In5GaAsSb5 (Cm)

This crystal was modelled from Ga6AsSb5 (Cm; itself made from GaSb by substitution) by replacing 83.3% of the Ga by In in an ordered pattern.

VASP relaxed the cell in r2SCAN, with PBE PAW potentials (Ga_d, As, In_d, Sb), a 450 eV cutoff, Gaussian smearing of 0.02 eV. A copy was also relaxed with PBE (VASP) and the machine-learned potential PET-OMat-S.

Computing times, on virtual CPUs of a shared server
Method | k-points | One run
r2SCAN (VASP) | 6×3×6 | 2.3 min on 8 CPUs
PBE (VASP) | 6×3×6 | 3.1 min on 4 CPUs
LAK (VASP) | 6×3×6 | 12 min on 4 CPUs
PET-OMat-S | n/a | under 1 s on 1 CPU
One run is the wall time to compute the 12-atom cell from scratch, at fixed geometry with those k-points, plus any analysis of its bands, orbitals and charges, which differs between methods.

The crystal is monoclinic, Cm (No. 8), with a = 19.707 Å, b = 4.539 Å, c = 9.106 Å, β = 103.4°. Its sites are In 2a (0.9987, 0, 0.006), 2a (0.3294, 0, 0.647), 2a (0.0047, 0, 0.495), 2a (0.3256, 0, 0.180), 2a (0.6666, 0, 0.835); Ga 2a (0.6730, 0, 0.336); As 2a (0.2416, 0, 0.372); Sb 2a (0.9181, 0, 0.702), 2a (0.5875, 0, 0.058), 2a (0.9118, 0, 0.212), 2a (0.2520, 0, 0.875), 2a (0.5910, 0, 0.533). Ga has 2 As at 2.62 and 2 Sb at 2.67 to 2.70 Å.

Method | Formation energy (eV/atom) | Volume per atom (Å³) | Bulk modulus (GPa)
r2SCAN | −0.236 | 33.02 | n/a
PBE | −0.123 | 34.23 | n/a
PET-OMat-S | −0.116 | 34.21 | 39

It has no band gap in r2SCAN.

At 0 K, PET-OMat-S finds no imaginary vibration in a supercell of 24 atoms. Its r2SCAN energy of mixing from Ga6AsSb5 and In6AsSb5 in the Cm structure is +20 meV/atom.